Crystal record: Ba3CaLa2Nb2O12 (Pm)

This crystal was derived from Ba2BiNbO6 (P-1) by replacing Bi by La, then replacing 25% of the Ba by Ca in an ordered pattern.

The geometry is from HSE06 (VASP, 520 eV cutoff) under symmetry constraints. Values from r2SCAN (VASP) follow a separate relaxation.

Computing times, on virtual CPUs of a shared Intel Xeon server
Method | k-points | One run
HSE06 (VASP) | 2×2×2 | 8.2 min on 16 CPUs
r2SCAN (VASP) | 3×3×2 | 8.4 min on 2 CPUs
SCAN+rVV10 (VASP) | 3×3×2 | 17 min on 1 CPU
revM11 (VASP) | 2×2×1 | 5.6 min on 8 CPUs
One run is the wall time to compute the 20-atom cell from scratch, at fixed geometry with those k-points, plus any analysis of its bands, orbitals and charges, which differs between methods. Semilocal runs correct the energies, forces and stresses of HSE06 (VASP) for a coarse k-mesh, and a single run's time leaves them out.

A machine-learned potential finds that this structure, once disturbed, distorts and gains at least 7 meV per atom. The HSE06 k-mesh is coarse, which can put its gap about 0.1 eV off.

The crystal is monoclinic (Pm). Its primitive cell in POSCAR format:
Ba3CaLa2Nb2O12
1.0
3.016 3.0034 4.2829
3.0961 2.9861 -4.2743
-6.0623 5.9722 0.081
O Nb Ca Ba La
12 2 1 3 2
Direct
0.5 0.4193 0.228
0 0.9237 0.721
0.5 0.5789 0.7783
0 0.1243 0.2758
0.7265 0.2661 0.9561
0.2195 0.7639 0.4359
0.2573 0.7121 0.0533
0.7602 0.2146 0.5445
0.2735 0.2661 0.9561
0.7805 0.7639 0.4359
0.7427 0.7121 0.0533
0.2398 0.2146 0.5445
0.5 0.4961 0.0064
0 0.0048 0.4955
0 0.5355 0.2485
0.5 0.0117 0.7504
0 0.4903 0.7571
0.5 0.9942 0.253
0 0.0038 0.0077
0.5 0.5038 0.4985

At 0 K, the machine-learned potential SevenNet-0+D3(BJ) finds it unstable, with imaginary vibration at the zone centre (down to 89i cm⁻¹).

Method | Band gap (eV) | Formation energy (eV/atom) | Volume per atom (Å³)
HSE06 | 4.72 | −3.152 | 15.58
r2SCAN | 3.67 | −3.326 | 15.70

In HSE06 the gap is indirect; the conduction edge is mainly Nb d. revM11 typically makes a semiconductor's gap 4.3 eV too wide. The hybrid revM11 in the program VASP disagrees on the band gap, giving 10.58 eV. mBJ in the program VASP has no result, as it failed a test of convergence.